Relaxed structures: PdSn3

Biaxial strain was applied to PdSn3 in the (001) plane. Positive strain is tensile. The atoms and the rest of the lattice relaxed, so that the only stress is the imposed one.

PdSn3 (Cmce), relaxed in r2SCAN (VASP):
{"group": "Cmce", "cell": {"a": 17.326, "b": 6.509, "c": 6.533}, "sites": [["Pd", "8d", 0.0852, 0, 0], ["Sn", "8f", 0, 0.1606, 0.3387], ["Sn", "16g", 0.1679, 0.1696, 0.6717]]}

PdSn3 (Cmce), relaxed in PBEsol (GPAW):
{"group": "Cmce", "cell": {"a": 17.076, "b": 6.454, "c": 6.481}, "sites": [["Pd", "8d", 0.0853, 0, 0], ["Sn", "8f", 0, 0.1602, 0.3389], ["Sn", "16g", 0.1681, 0.1694, 0.6684]]}

PdSn3 (Cmce), -1% biaxial strain in the (001) plane, relaxed in r2SCAN (VASP):
{"group": "Cmce", "cell": {"a": 17.153, "b": 6.444, "c": 6.583}, "sites": [["Pd", "8d", 0.0858, 0, 0], ["Sn", "8f", 0, 0.1601, 0.3384], ["Sn", "16g", 0.1682, 0.168, 0.6704]]}

PdSn3 (Cmce), -1% biaxial strain in the (001) plane, relaxed in PBEsol (GPAW):
{"group": "Cmce", "cell": {"a": 16.905, "b": 6.389, "c": 6.532}, "sites": [["Pd", "8d", 0.0859, 0, 0], ["Sn", "8f", 0, 0.1595, 0.3385], ["Sn", "16g", 0.1685, 0.1681, 0.6674]]}

PdSn3 (Cmce), -0.5% biaxial strain in the (001) plane, relaxed in r2SCAN (VASP):
{"group": "Cmce", "cell": {"a": 17.239, "b": 6.477, "c": 6.558}, "sites": [["Pd", "8d", 0.0855, 0, 0], ["Sn", "8f", 0, 0.1604, 0.3386], ["Sn", "16g", 0.168, 0.1687, 0.671]]}

PdSn3 (Cmce), -0.5% biaxial strain in the (001) plane, relaxed in PBEsol (GPAW):
{"group": "Cmce", "cell": {"a": 16.991, "b": 6.422, "c": 6.506}, "sites": [["Pd", "8d", 0.0856, 0, 0], ["Sn", "8f", 0, 0.1598, 0.3388], ["Sn", "16g", 0.1683, 0.1687, 0.6678]]}

PdSn3 (Cmce), +0.5% biaxial strain in the (001) plane, relaxed in r2SCAN (VASP):
{"group": "Cmce", "cell": {"a": 17.412, "b": 6.542, "c": 6.509}, "sites": [["Pd", "8d", 0.085, 0, 0], ["Sn", "8f", 0, 0.1609, 0.6612], ["Sn", "16g", 0.1678, 0.1702, 0.3277]]}

PdSn3 (Cmce), +0.5% biaxial strain in the (001) plane, relaxed in PBEsol (GPAW):
{"group": "Cmce", "cell": {"a": 17.162, "b": 6.486, "c": 6.458}, "sites": [["Pd", "8d", 0.085, 0, 0], ["Sn", "8f", 0, 0.1604, 0.6609], ["Sn", "16g", 0.168, 0.17, 0.331]]}

PdSn3 (Cmce), +1% biaxial strain in the (001) plane, relaxed in r2SCAN (VASP):
{"group": "Cmce", "cell": {"a": 17.499, "b": 6.574, "c": 6.486}, "sites": [["Pd", "8d", 0.0847, 0, 0], ["Sn", "8f", 0, 0.1611, 0.6611], ["Sn", "16g", 0.1676, 0.1708, 0.327]]}

PdSn3 (Cmce), +1% biaxial strain in the (001) plane, relaxed in PBEsol (GPAW):
{"group": "Cmce", "cell": {"a": 17.247, "b": 6.519, "c": 6.436}, "sites": [["Pd", "8d", 0.0847, 0, 0], ["Sn", "8f", 0, 0.1607, 0.6607], ["Sn", "16g", 0.1678, 0.1705, 0.3304]]}

PdSn3 (Cmce), +1% biaxial strain in the (001) plane, other dimensions held, relaxed in r2SCAN (VASP):
{"group": "Cmce", "cell": {"a": 17.499, "b": 6.574, "c": 6.533}, "sites": [["Pd", "8d", 0.0847, 0, 0], ["Sn", "8f", 0, 0.1609, 0.6612], ["Sn", "16g", 0.1674, 0.1706, 0.327]]}

PdSn3 (Cmce), +1% biaxial strain in the (001) plane, other dimensions held, relaxed in PBEsol (GPAW):
{"group": "Cmce", "cell": {"a": 17.247, "b": 6.519, "c": 6.481}, "sites": [["Pd", "8d", 0.0847, 0, 0], ["Sn", "8f", 0, 0.1605, 0.661], ["Sn", "16g", 0.1676, 0.1704, 0.3302]]}
